Relaxed structures: TiTa2NbC4

One point defect at a time was put into TiTa2NbC4: Ti vacancy; Ta vacancy (site 2 of 2). The perfect cell has 32 atoms. Its lattice was held, and the atoms relaxed.

TiTa2NbC4 (R3m), relaxed in r2SCAN (VASP):
{"group": "R3m", "cell": {"a": 3.142, "c": 30.732}, "sites": [["C", "3a", 0, 0, 0.1249], ["C", "3a", 0, 0, 0.3744], ["C", "3a", 0, 0, 0.6242], ["C", "3a", 0, 0, 0.8765], ["Nb", "3a", 0, 0, 0.5011], ["Ta", "3a", 0, 0, 0.7502], ["Ta", "3a", 0, 0, 0.9988], ["Ti", "3a", 0, 0, 0.2498]]}

A neutral Ti vacancy in TiTa2NbC4 (R3m), 32-atom cell, relaxed in r2SCAN (VASP):
{"group": "R3m", "cell": {"a": 6.284, "c": 30.732}, "sites": [["C", "3a", 0, 0, 0.1257], ["C", "3a", 0, 0, 0.3748], ["C", "3a", 0, 0, 0.6229], ["C", "3a", 0, 0, 0.8765], ["C", "9b", 0.0014, 0.5007, 0.3751], ["C", "9b", 0.0082, 0.5041, 0.625], ["C", "9b", 0.1677, 0.3354, 0.4587], ["C", "9b", 0.1709, 0.3417, 0.2074], ["Nb", "3a", 0, 0, 0.0009], ["Nb", "9b", 0.0056, 0.5028, 0.9967], ["Ta", "3a", 0, 0, 0.5005], ["Ta", "3a", 0, 0, 0.7493], ["Ta", "9b", 0.1668, 0.3337, 0.0832], ["Ta", "9b", 0.1697, 0.3393, 0.8368], ["Ti", "9b", 0.1675, 0.3349, 0.5838]]}

A neutral Ti vacancy in TiTa2NbC4 (R3m), 32-atom cell, relaxed in PBEsol (VASP):
{"group": "R3m", "cell": {"a": 6.243, "c": 30.513}, "sites": [["C", "3a", 0, 0, 0.1233], ["C", "3a", 0, 0, 0.3772], ["C", "3a", 0, 0, 0.6255], ["C", "3a", 0, 0, 0.8743], ["C", "9b", 0.0018, 0.5009, 0.8745], ["C", "9b", 0.007, 0.5035, 0.1251], ["C", "9b", 0.1672, 0.3345, 0.9586], ["C", "9b", 0.17, 0.34, 0.7088], ["Nb", "3a", 0, 0, 0.9997], ["Nb", "9b", 0.169, 0.338, 0.3365], ["Ta", "3a", 0, 0, 0.2505], ["Ta", "3a", 0, 0, 0.4994], ["Ta", "9b", 0.0002, 0.5001, 0.2502], ["Ta", "9b", 0.0051, 0.5026, 0.4967], ["Ti", "9b", 0.0009, 0.5004, 0.7497]]}

A neutral Ta vacancy (site 2 of 2) in TiTa2NbC4 (R3m), 32-atom cell, relaxed in r2SCAN (VASP):
{"group": "R3m", "cell": {"a": 6.284, "c": 30.732}, "sites": [["C", "3a", 0, 0, 0.1243], ["C", "3a", 0, 0, 0.3751], ["C", "3a", 0, 0, 0.6251], ["C", "3a", 0, 0, 0.8755], ["C", "9b", 0.0013, 0.5007, 0.3758], ["C", "9b", 0.0076, 0.5038, 0.6264], ["C", "9b", 0.1669, 0.3338, 0.4569], ["C", "9b", 0.1701, 0.3403, 0.2077], ["Nb", "3a", 0, 0, 0.4958], ["Nb", "9b", 0.169, 0.3381, 0.8341], ["Ta", "3a", 0, 0, 0.0039], ["Ta", "9b", 0.0006, 0.5003, 0.2497], ["Ta", "9b", 0.0053, 0.5027, 0.9992], ["Ti", "3a", 0, 0, 0.7503], ["Ti", "9b", 0.0001, 0.5001, 0.7502]]}

A neutral Ta vacancy (site 2 of 2) in TiTa2NbC4 (R3m), 32-atom cell, relaxed in PBEsol (VASP):
{"group": "R3m", "cell": {"a": 6.243, "c": 30.513}, "sites": [["C", "3a", 0, 0, 0.1248], ["C", "3a", 0, 0, 0.3748], ["C", "3a", 0, 0, 0.6244], ["C", "3a", 0, 0, 0.8759], ["C", "9b", 0.0005, 0.5002, 0.8765], ["C", "9b", 0.0051, 0.5026, 0.1257], ["C", "9b", 0.1673, 0.3345, 0.9573], ["C", "9b", 0.1696, 0.3392, 0.7072], ["Nb", "3a", 0, 0, 0.5039], ["Nb", "9b", 0.0039, 0.502, 0.4996], ["Ta", "3a", 0, 0, 0.9962], ["Ta", "9b", 0.1668, 0.3337, 0.0836], ["Ta", "9b", 0.1689, 0.3378, 0.3337], ["Ti", "3a", 0, 0, 0.2497], ["Ti", "9b", 0.1667, 0.3333, 0.5831]]}
